Relaxed structures: Mg3Si2GeN6

In Mg3Si2GeN6, every N atom was replaced by P, As or Sb. Each began in the structure of Mg3Si2GeN6, and the atoms and the lattice relaxed within its symmetry.

Mg3Si2GeN6 (P31m), relaxed in r2SCAN (VASP):
{"group": "P31m", "cell": {"a": 5.411, "c": 5.281}, "sites": [["Ge", "1a", 0, 0, 0.4676], ["Mg", "3c", 0, 0.659, 0.0106], ["N", "1a", 0, 0, 0.136], ["N", "2b", "1/3", "2/3", 0.1642], ["N", "3c", 0, 0.6474, 0.6026], ["Si", "2b", "1/3", "2/3", 0.4742]]}

Mg3Si2GeP6 (P31m), relaxed in PBEsol (VASP):
{"group": "P31m", "cell": {"a": 6.713, "c": 6.627}, "sites": [["Ge", "1a", 0, 0, 0.4687], ["Mg", "3c", 0, 0.6617, 0.0079], ["P", "1a", 0, 0, 0.132], ["P", "2b", "1/3", "2/3", 0.1513], ["P", "3c", 0, 0.655, 0.6146], ["Si", "2b", "1/3", "2/3", 0.4746]]}

Mg3Si2GeAs6 (P31m), relaxed in PBEsol (VASP):
{"group": "P31m", "cell": {"a": 7.016, "c": 6.85}, "sites": [["As", "1a", 0, 0, 0.126], ["As", "2b", "1/3", "2/3", 0.1444], ["As", "3c", 0, 0.6549, 0.6177], ["Ge", "1a", 0, 0, 0.4699], ["Mg", "3c", 0, 0.6622, 0.011], ["Si", "2b", "1/3", "2/3", 0.4745]]}

Mg3Si2GeSb6 (P31m), unstable to distortion according to a learned potential, relaxed in PBEsol (VASP):
{"group": "P31m", "cell": {"a": 7.575, "c": 7.443}, "sites": [["Ge", "1a", 0, 0, 0.4796], ["Mg", "3c", 0, 0.6637, 0.0047], ["Sb", "1a", 0, 0, 0.1296], ["Sb", "2b", "1/3", "2/3", 0.1418], ["Sb", "3c", 0, 0.6537, 0.6182], ["Si", "2b", "1/3", "2/3", 0.4792]]}
